Relaxed structures: GaTe

One point defect at a time was put into a sheet of GaTe: Ga vacancy; Te-on-Ga antisite; Te vacancy. The perfect cell has 36 atoms. Its lattice was held, and the atoms relaxed.

A sheet of GaTe, relaxed in PBE (GPAW):
36
Lattice="12.3814 0 0 -6.1907 10.7226 0 0 0 18.0049" pbc="T T F"
Te 2.064 1.191 6.49
Te 6.191 1.191 6.49
Te 10.318 1.191 6.49
Te 0 4.766 6.49
Te 4.127 4.766 6.49
Te 8.254 4.766 6.49
Te -2.064 8.34 6.49
Te 2.064 8.34 6.49
Te 6.191 8.34 6.49
Ga 0 2.383 7.765
Ga 4.127 2.383 7.765
Ga 8.254 2.383 7.765
Ga -2.064 5.957 7.765
Ga 2.064 5.957 7.765
Ga 6.191 5.957 7.765
Ga -4.127 9.531 7.765
Ga 0 9.531 7.765
Ga 4.127 9.531 7.765
Ga 0 2.383 10.24
Ga 4.127 2.383 10.24
Ga 8.254 2.383 10.24
Ga -2.064 5.957 10.24
Ga 2.064 5.957 10.24
Ga 6.191 5.957 10.24
Ga -4.127 9.531 10.24
Ga 0 9.531 10.24
Ga 4.127 9.531 10.24
Te 2.064 1.191 11.515
Te 6.191 1.191 11.515
Te 10.318 1.191 11.515
Te 0 4.766 11.515
Te 4.127 4.766 11.515
Te 8.254 4.766 11.515
Te -2.064 8.34 11.515
Te 2.064 8.34 11.515
Te 6.191 8.34 11.515

A neutral Ga vacancy in a sheet of GaTe, 36-atom cell, relaxed in PBE (GPAW):
35
Lattice="12.3814 0 0 -6.1907 10.7226 0 0 0 18.0049" pbc="T T F"
Te 6.191 1.123 6.455
Te 6.191 8.272 6.481
Te 4.085 4.774 6.578
Te 8.296 4.774 6.578
Te -2.005 8.211 6.551
Te 2.005 8.211 6.551
Te 1.95 1.169 6.684
Te 10.432 1.169 6.684
Te 0 4.414 7.152
Ga 4.142 2.336 7.727
Ga 8.24 2.336 7.727
Ga -4.098 9.434 7.737
Ga 4.098 9.434 7.737
Ga 6.191 5.928 7.803
Ga 0 9.501 7.806
Ga -2.077 5.92 8.002
Ga 2.077 5.92 8.002
Ga 0 2.039 8.591
Ga 4.15 2.435 10.204
Ga 8.232 2.435 10.204
Ga -4.13 9.596 10.208
Ga 4.13 9.596 10.208
Ga 6.191 6.003 10.293
Ga 0 9.565 10.296
Ga -2.026 6.021 10.479
Ga 2.026 6.021 10.479
Te 1.763 1.461 10.916
Te 10.619 1.461 10.916
Te 6.191 1.239 11.518
Te 6.191 8.418 11.502
Te 4.16 4.774 11.567
Te 8.221 4.774 11.567
Te -2.107 8.497 11.598
Te 2.107 8.497 11.598
Te 0 4.861 11.697

A neutral Te-on-Ga antisite in a sheet of GaTe, 36-atom cell, relaxed in PBE (GPAW):
36
Lattice="12.3814 0 0 -6.1907 10.7226 0 0 0 18.0049" pbc="T T F"
Te 2.353 1.024 6.287
Te 10.028 1.024 6.287
Te 0 5.1 6.287
Te 6.191 1.202 6.498
Te 4.112 4.757 6.505
Te 8.269 4.757 6.505
Te -2.072 8.335 6.498
Te 2.072 8.335 6.498
Te 6.191 8.357 6.505
Ga 6.191 5.957 7.748
Te 0 2.383 7.813
Ga 4.121 2.363 7.765
Ga 8.26 2.363 7.765
Ga -2.044 5.962 7.765
Ga 2.044 5.962 7.765
Ga -4.113 9.546 7.765
Ga 0 9.531 7.752
Ga 4.113 9.546 7.765
Ga 4.107 2.374 10.245
Ga 8.275 2.374 10.245
Ga -2.045 5.944 10.245
Ga 2.045 5.944 10.245
Ga 6.191 5.957 10.22
Ga 0 9.531 10.227
Ga -4.129 9.554 10.245
Ga 4.129 9.554 10.245
Ga 0 2.383 10.499
Te 6.191 1.192 11.502
Te 4.128 4.766 11.503
Te 8.253 4.766 11.503
Te -2.064 8.339 11.502
Te 2.064 8.339 11.502
Te 6.191 8.338 11.503
Te 2.119 1.159 11.626
Te 10.262 1.159 11.626
Te 0 4.83 11.626

A neutral Te vacancy in a sheet of GaTe, 36-atom cell, relaxed in PBE (GPAW):
35
Lattice="12.3814 0 0 -6.1907 10.7226 0 0 0 18.0049" pbc="T T F"
Te 2.064 8.34 6.424
Te 6.071 1.211 6.532
Te 10.437 1.211 6.532
Te 0.043 4.653 6.532
Te 4.084 4.653 6.532
Te 8.254 4.766 6.457
Te -2.14 8.433 6.532
Te 6.267 8.433 6.532
Ga 8.254 2.383 7.729
Ga -2.064 5.957 7.729
Ga 2.064 5.967 7.722
Ga 6.191 5.957 7.729
Ga 0.008 9.526 7.722
Ga 4.119 9.526 7.722
Ga 0.305 2.207 7.808
Ga 3.822 2.207 7.808
Ga -4.127 9.883 7.808
Ga 8.254 2.383 10.207
Ga -2.064 5.957 10.207
Ga 2.064 5.988 10.196
Ga 6.191 5.957 10.207
Ga 0.027 9.516 10.196
Ga 4.1 9.516 10.196
Ga 0.085 2.334 10.31
Ga 4.042 2.334 10.31
Ga -4.127 9.629 10.31
Te 6.193 1.179 11.474
Te 10.315 1.179 11.474
Te 0.009 4.774 11.474
Te 4.118 4.774 11.474
Te 8.254 4.766 11.479
Te -2.052 8.343 11.474
Te 2.064 8.34 11.523
Te 6.179 8.343 11.474
Te 2.064 1.191 11.758
